Monoclinic Ir2PtAl4 from first principles

Ir2PtAl4 was built from Ni3Al4 (C2/m; itself made from Ni3Sn4 by substitution) by replacing Ni by Ir, then replacing 33.3% of the Ir by Pt in an ordered pattern.

The geometry is from PBE (420 eV cutoff) under symmetry constraints. Values from the machine-learned potential MACE-MPA-0 follow a separate relaxation.

Computing times, on virtual CPUs of a shared Intel Xeon (Granite Rapids) server
Method | k-points | One run
PBE | 10×10×8 | 2.8 min on 2 CPUs
r2SCAN | 10×10×8 | 3.1 min on 4 CPUs
MACE-MPA-0 | n/a | under 1 s on 1 CPU
One run is the wall time to compute the 7-atom cell from scratch, at fixed geometry with those k-points, plus any analysis of its bands, orbitals and charges, which differs between methods.

The density of states is a broadened average over interpolated bands, and can be 20% or more from the value at the Fermi level itself.

The crystal is monoclinic (C2/m). Its primitive cell in POSCAR format:
Ir2PtAl4
1.0
6.0726 -2.0442 0.1075
6.0726 2.0442 0.1075
-1.2499 0 4.9289
Al Pt Ir
4 1 2
Direct
0.5876 0.5876 0.2796
0.4124 0.4124 0.7204
0.8162 0.8162 0.1824
0.1838 0.1838 0.8176
0 0 0
0.7858 0.7858 0.6795
0.2142 0.2142 0.3205

Method | Formation energy (eV/atom) | Volume per atom (Å³) | Bulk modulus (GPa) | Density of states within 0.4 eV of E_F (states/eV per atom)
PBE | −0.577 | 17.56 | n/a | 0.49
MACE-MPA-0 | −0.595 | 17.64 | 93 | n/a

It has no band gap in PBE.

At 0 K, MACE-MPA-0 finds no imaginary vibration in a supercell of 56 atoms.